Crystal record: La2BiAlO6 (Fm-3m)

La2BiAlO6 was built from La2TiAlO6 (Fm-3m; itself made from LaAlO3 by substitution) by replacing Ti by Bi.

How was it computed?
We optimised the atoms and lattice with plane-wave PBEsol in Quantum ESPRESSO, keeping the symmetry. For comparison we relaxed it with the machine-learned potential MACE-MPA-0, r2SCAN (our DFT code) and LDA (VASP).

Computing times, on virtual CPUs of a shared Intel Xeon (Granite Rapids) server
Method | k-points | One run
PBEsol (Quantum ESPRESSO) | 8×8×8 | not given
LDA (VASP) | 8×8×8 | not given
r2SCAN (our DFT code) | 8×8×8 | 26 s on 1 CPU
HSE06 (our DFT code) | 4×4×4 | 88 s on 2 CPUs
MACE-MPA-0 | n/a | under 1 s on 1 CPU
One run is the wall time to compute the 10-atom cell from scratch, at fixed geometry with those k-points, plus any analysis of its bands, orbitals and charges, which differs between methods.

A machine-learned potential finds that this structure, once disturbed, distorts and gains at least 246 meV per atom. Spin-orbit coupling is left out of the properties listed below, though the crystal holds Bi.

Where are the atoms?
The crystal is cubic (Fm-3m). Its primitive cell in POSCAR format:
La2BiAlO6
1.0
0 4.077 4.077
4.077 0 4.077
4.077 4.077 0
O Al Bi La
6 1 1 2
Direct
0.2728 0.7272 0.2728
0.2728 0.2728 0.7272
0.7272 0.2728 0.2728
0.7272 0.2728 0.7272
0.7272 0.7272 0.2728
0.2728 0.7272 0.7272
0.5 0.5 0.5
0 0 0
0.25 0.25 0.25
0.75 0.75 0.75

Al has 6 O at 1.85 Å; Bi has 6 O at 2.22 Å.

What does the calculation predict?
Property | Method and value
Band gap (eV) | r2SCAN gives 1.15, LDA gives 0.72
Formation energy (eV/atom) | PBEsol gives −2.500, r2SCAN gives −2.674
Volume per atom (Å³) | PBEsol gives 13.55, MACE-MPA-0 gives 13.95, r2SCAN gives 13.72, LDA gives 13.31
Harmonic-mean electron mass (m_e) | r2SCAN gives 0.866

What is known of its stability?
At 0 K, MACE-MPA-0 finds it unstable, with imaginary vibration at the zone centre (down to 264i cm⁻¹).